Relaxed structures: Zr2NbAu

In Zr2NbAu, every Au atom was replaced by Rh, Pd or Ag. Each began in the structure of Zr2NbAu, and the atoms and the lattice relaxed within its symmetry.

Zr2NbAu (P4/mmm), relaxed in r2SCAN-L (VASP):
{"group": "P4/mmm", "cell": {"a": 3.453, "c": 6.769}, "sites": [["Au", "1d", 0.5, 0.5, 0.5], ["Nb", "1c", 0.5, 0.5, 0], ["Zr", "2g", 0, 0, 0.2428]]}

Zr2NbAu (P4/mmm), relaxed in SCAN (VASP):
{"group": "P4/mmm", "cell": {"a": 3.448, "c": 6.6}, "sites": [["Au", "1d", 0.5, 0.5, 0.5], ["Nb", "1c", 0.5, 0.5, 0], ["Zr", "2g", 0, 0, 0.2475]]}

Zr2NbRh (P4/mmm), relaxed in r2SCAN-L (VASP):
{"group": "P4/mmm", "cell": {"a": 3.326, "c": 6.893}, "sites": [["Nb", "1c", 0.5, 0.5, 0], ["Rh", "1d", 0.5, 0.5, 0.5], ["Zr", "2g", 0, 0, 0.262]]}

Zr2NbRh (P4/mmm), relaxed in SCAN (VASP):
{"group": "P4/mmm", "cell": {"a": 3.303, "c": 6.861}, "sites": [["Nb", "1c", 0.5, 0.5, 0], ["Rh", "1d", 0.5, 0.5, 0.5], ["Zr", "2g", 0, 0, 0.2635]]}

Zr2NbPd (P4/mmm), relaxed in r2SCAN-L (VASP):
{"group": "P4/mmm", "cell": {"a": 3.38, "c": 6.833}, "sites": [["Nb", "1c", 0.5, 0.5, 0], ["Pd", "1d", 0.5, 0.5, 0.5], ["Zr", "2g", 0, 0, 0.2509]]}

Zr2NbPd (P4/mmm), relaxed in SCAN (VASP):
{"group": "P4/mmm", "cell": {"a": 3.366, "c": 6.748}, "sites": [["Nb", "1c", 0.5, 0.5, 0], ["Pd", "1d", 0.5, 0.5, 0.5], ["Zr", "2g", 0, 0, 0.2527]]}

Zr2NbAg (P4/mmm), relaxed in PBEsol (our DFT code):
{"group": "P4/mmm", "cell": {"a": 3.415, "c": 6.703}, "sites": [["Ag", "1d", 0.5, 0.5, 0.5], ["Nb", "1c", 0.5, 0.5, 0], ["Zr", "2g", 0, 0, 0.2393]]}

Zr2NbAg (P4/mmm), relaxed in r2SCAN-L (VASP):
{"group": "P4/mmm", "cell": {"a": 3.439, "c": 6.92}, "sites": [["Ag", "1d", 0.5, 0.5, 0.5], ["Nb", "1c", 0.5, 0.5, 0], ["Zr", "2g", 0, 0, 0.2373]]}

Zr2NbAg (P4/mmm), relaxed in SCAN (VASP):
{"group": "P4/mmm", "cell": {"a": 3.429, "c": 6.798}, "sites": [["Ag", "1d", 0.5, 0.5, 0.5], ["Nb", "1c", 0.5, 0.5, 0], ["Zr", "2g", 0, 0, 0.2401]]}

Zr2NbRh (P4/mmm), held on the lattice of Zr2NbAu, relaxed in r2SCAN (our DFT code):
{"group": "P4/mmm", "cell": {"a": 3.449, "c": 6.716}, "sites": [["Nb", "1c", 0.5, 0.5, 0], ["Rh", "1d", 0.5, 0.5, 0.5], ["Zr", "2g", 0, 0, 0.2609]]}

Zr2NbRh (P4/mmm), held on the lattice of Zr2NbAu, relaxed in PBEsol (our DFT code):
{"group": "P4/mmm", "cell": {"a": 3.428, "c": 6.58}, "sites": [["Nb", "1c", 0.5, 0.5, 0], ["Rh", "1d", 0.5, 0.5, 0.5], ["Zr", "2g", 0, 0, 0.2601]]}

Zr2NbRh (P4/mmm), held on the lattice of Zr2NbAu, relaxed in r2SCAN-L (VASP):
{"group": "P4/mmm", "cell": {"a": 3.453, "c": 6.769}, "sites": [["Nb", "1c", 0.5, 0.5, 0], ["Rh", "1d", 0.5, 0.5, 0.5], ["Zr", "2g", 0, 0, 0.2602]]}

Zr2NbRh (P4/mmm), held on the lattice of Zr2NbAu, relaxed in SCAN (VASP):
{"group": "P4/mmm", "cell": {"a": 3.448, "c": 6.6}, "sites": [["Nb", "1c", 0.5, 0.5, 0], ["Rh", "1d", 0.5, 0.5, 0.5], ["Zr", "2g", 0, 0, 0.2611]]}
